Relaxed structures: InCu3O2

One point defect at a time was put into InCu3O2: O vacancy; Cu vacancy; In vacancy. The perfect cell has 24 atoms. Its lattice was held, and the atoms relaxed.

A neutral O vacancy in InCu3O2 (R-3m), 24-atom cell, relaxed in PBEsol:
{"group": "R3m", "cell": {"a": 11.466, "c": 9.73}, "sites": [["Cu", "9b", 0.0696, 0.1392, 0.1177], ["Cu", "9b", 0.165, 0.0825, 0.869], ["Cu", "18c", 0.0868, 0.4193, 0.1723], ["In", "3a", 0, 0, 0.3834], ["In", "9b", 0.1743, 0.3485, 0.8446], ["O", "3a", 0, 0, 0.787], ["O", "9b", 0.0011, 0.5006, 0.7593], ["O", "9b", 0.0096, 0.5048, 0.2588]]}

A neutral Cu vacancy in InCu3O2 (R-3m), 24-atom cell, relaxed in PBEsol:
{"group": "C2/m", "cell": {"a": 9.268, "b": 11.466, "c": 7.372, "beta": 109.48}, "sites": [["Cu", "2b", 0, 0.5, 0], ["Cu", "4f", 0.25, 0.25, 0.5], ["Cu", "8j", 0.1146, 0.3769, 0.7433], ["Cu", "8j", 0.1266, 0.126, 0.7457], ["In", "4g", 0, 0.2341, 0], ["In", "4i", 0.2213, 0, 0.4682], ["O", "4i", 0.009, 0.5, 0.2506], ["O", "4i", 0.0117, 0, 0.7511], ["O", "8j", 0.2442, 0.255, 0.746]]}

A neutral In vacancy in InCu3O2 (R-3m), 24-atom cell, relaxed in PBEsol:
{"group": "R-3m", "cell": {"a": 11.466, "c": 9.73}, "sites": [["Cu", "18g", 0, 0.2533, 0.5], ["Cu", "18h", 0.0826, 0.1651, 0.1763], ["In", "9d", 0, 0.5, 0.5], ["O", "6c", 0, 0, 0.2585], ["O", "18h", 0.0024, 0.5012, 0.7568]]}
